Relaxed structures: CoCuTe3

Biaxial strain was applied to CoCuTe3 in the (001) plane. Positive strain is tensile. Indices refer to the conventional cell of the ordered crystal (C2/m). On the hexagonal axes of the simpler crystal in which Co and Cu aren't told apart, (001) is of the type {0001}. The atoms and the rest of the lattice relaxed, so that the only stress is the imposed one.

CoCuTe3 (C2/m), -2% biaxial strain in the (001) plane, spin-polarized, relaxed in rev-vdW-DF2 (VASP):
{"group": "C2/m", "cell": {"a": 6.574, "b": 3.8, "c": 17.491, "beta": 97.29}, "sites": [["Co", "4i", 0.1594, 0.5, 0.978], ["Cu", "4i", 0.0525, 0.5, 0.6568], ["Te", "4i", 0.0323, 0, 0.097], ["Te", "4i", 0.1445, 0, 0.4337], ["Te", "4i", 0.2469, 0, 0.7394]]}

CoCuTe3 (C2/m), -1% biaxial strain in the (001) plane, spin-polarized, relaxed in rev-vdW-DF2 (VASP):
{"group": "C2/m", "cell": {"a": 6.641, "b": 3.839, "c": 17.284, "beta": 97.46}, "sites": [["Co", "4i", 0.1595, 0.5, 0.9783], ["Cu", "4i", 0.0528, 0.5, 0.6576], ["Te", "4i", 0.0323, 0, 0.097], ["Te", "4i", 0.1446, 0, 0.4334], ["Te", "4i", 0.2471, 0, 0.7397]]}

CoCuTe3 (C2/m), +1% biaxial strain in the (001) plane, spin-polarized, relaxed in rev-vdW-DF2 (VASP):
{"group": "C2/m", "cell": {"a": 6.775, "b": 3.916, "c": 16.876, "beta": 97.76}, "sites": [["Co", "4i", 0.1597, 0.5, 0.9788], ["Cu", "4i", 0.0533, 0.5, 0.6589], ["Te", "4i", 0.0324, 0, 0.0974], ["Te", "4i", 0.1456, 0, 0.4327], ["Te", "4i", 0.2476, 0, 0.7398]]}

CoCuTe3 (C2/m), +2% biaxial strain in the (001) plane, spin-polarized, relaxed in rev-vdW-DF2 (VASP):
{"group": "C2/m", "cell": {"a": 6.842, "b": 3.955, "c": 16.669, "beta": 97.66}, "sites": [["Co", "4i", 0.16, 0.5, 0.9794], ["Cu", "4i", 0.0512, 0.5, 0.6596], ["Te", "4i", 0.032, 0, 0.0977], ["Te", "4i", 0.1578, 0, 0.4325], ["Te", "4i", 0.249, 0, 0.7399]]}

CoCuTe3 (C2/m), +2% biaxial strain in the (001) plane, other dimensions held, spin-polarized, relaxed in rev-vdW-DF2 (VASP):
{"group": "C2/m", "cell": {"a": 6.842, "b": 3.955, "c": 17.087, "beta": 97.76}, "sites": [["Co", "4i", 0.1599, 0.5, 0.9795], ["Cu", "4i", 0.053, 0.5, 0.6579], ["Te", "4i", 0.0318, 0, 0.0957], ["Te", "4i", 0.1461, 0, 0.4334], ["Te", "4i", 0.2467, 0, 0.7368]]}
